Relaxed structures: YIrC2

Films of YIrC2 were cut with (010) or (110) faces. Each has the bulk's composition, and bare surfaces. Indices refer to the conventional cell of the ordered crystal (Amm2). The in-plane lattice was held at the bulk's, and all atoms relaxed.

YIrC2 (Amm2), relaxed in optB88-vdW (CP2K):
{"group": "Amm2", "cell": {"a": 3.59, "b": 4.608, "c": 6.599}, "sites": [["C", "4e", 0.5, 0.1484, 0.308], ["Ir", "2b", 0.5, 0, 0.6152], ["Y", "2a", 0, 0, 0.9888]]}

The (010) surface of YIrC2 (Amm2), 11.6 Å film, relaxed in PBE (GPAW):
20
Lattice="6.5494 0 0 0 3.5953 0 0 0 23.6422" pbc="T T F"
C 1.124 1.798 6.568
Y 3.355 0 7.179
Ir 5.675 1.798 7.223
C 1.488 1.798 7.824
C 4.514 1.798 8.826
Y 6.543 0 9.44
Ir 2.506 1.798 9.49
C 4.552 1.798 10.208
C 1.304 1.798 11.137
Y 3.408 0 11.821
Ir 5.859 1.798 11.821
C 1.304 1.798 12.505
C 4.552 1.798 13.434
Y 6.543 0 14.202
Ir 2.506 1.798 14.152
C 4.514 1.798 14.816
C 1.488 1.798 15.818
Ir 5.675 1.798 16.419
Y 3.355 0 16.464
C 1.124 1.798 17.074

The (010) surface of YIrC2 (Amm2), 11.6 Å film, relaxed in optB88-vdW (CP2K):
20
Lattice="6.599 0 0 0 3.5903 0 0 0 23.6422" pbc="T T F"
C 1.079 1.795 6.612
Y 3.387 0 7.198
Ir 5.685 1.795 7.237
C 1.519 1.795 7.834
C 4.544 1.795 8.851
Y 0.022 0 9.451
Ir 2.534 1.795 9.504
C 4.591 1.795 10.226
C 1.317 1.795 11.138
Y 3.452 0 11.821
Ir 5.92 1.795 11.821
C 1.317 1.795 12.504
C 4.591 1.795 13.416
Ir 2.534 1.795 14.138
Y 0.022 0 14.192
C 4.544 1.795 14.792
C 1.519 1.795 15.808
Y 3.387 0 16.444
Ir 5.685 1.795 16.405
C 1.079 1.795 17.03

The (110) surface of YIrC2 (Amm2), 8.5 Å film, relaxed in PBE (GPAW):
24
Lattice="6.5494 0 0 0 5.8636 0 0 0 20.9528" pbc="T T F"
C 4.524 3.96 6.765
Y 3.337 1.914 7.059
Ir 2.646 4.968 7.248
C 4.724 5.167 7.288
C 1.197 0.293 7.806
Ir 5.744 0.766 8.215
Y 0.048 3.773 8.312
C 1.15 1.481 8.55
C 4.516 2.01 9.329
Ir 2.485 2.606 9.74
Y 3.372 5.512 9.905
C 4.505 3.034 10.236
C 1.23 3.897 10.716
Y 0.097 1.419 11.048
Ir 5.76 4.325 11.212
C 1.242 4.921 11.624
C 4.425 5.45 12.403
Y 3.322 3.158 12.641
Ir 2.469 0.301 12.738
C 4.472 0.775 13.146
C 1.449 1.764 13.665
Ir 5.921 1.963 13.705
Y 0.062 5.017 13.894
C 1.25 2.971 14.188

The (110) surface of YIrC2 (Amm2), 8.5 Å film, relaxed in optB88-vdW (CP2K):
24
Lattice="6.599 0 0 0 5.8415 0 0 0 20.9528" pbc="T T F"
C 4.56 3.958 6.784
Y 3.37 1.925 7.06
Ir 2.656 4.963 7.258
C 4.76 5.159 7.299
C 1.196 0.304 7.808
Ir 5.786 0.778 8.221
Y 0.063 3.772 8.306
C 1.156 1.489 8.551
C 4.545 1.999 9.343
Ir 2.505 2.593 9.749
Y 3.407 5.496 9.91
C 4.533 3.02 10.247
C 1.234 3.885 10.706
Y 0.108 1.409 11.043
Ir 5.804 4.312 11.203
C 1.246 4.906 11.61
C 4.456 5.416 12.402
Y 3.362 3.133 12.647
Ir 2.487 0.286 12.732
C 4.496 0.759 13.145
C 1.461 1.746 13.654
Ir 5.956 1.942 13.695
Y 0.07 4.98 13.893
C 1.26 2.947 14.169
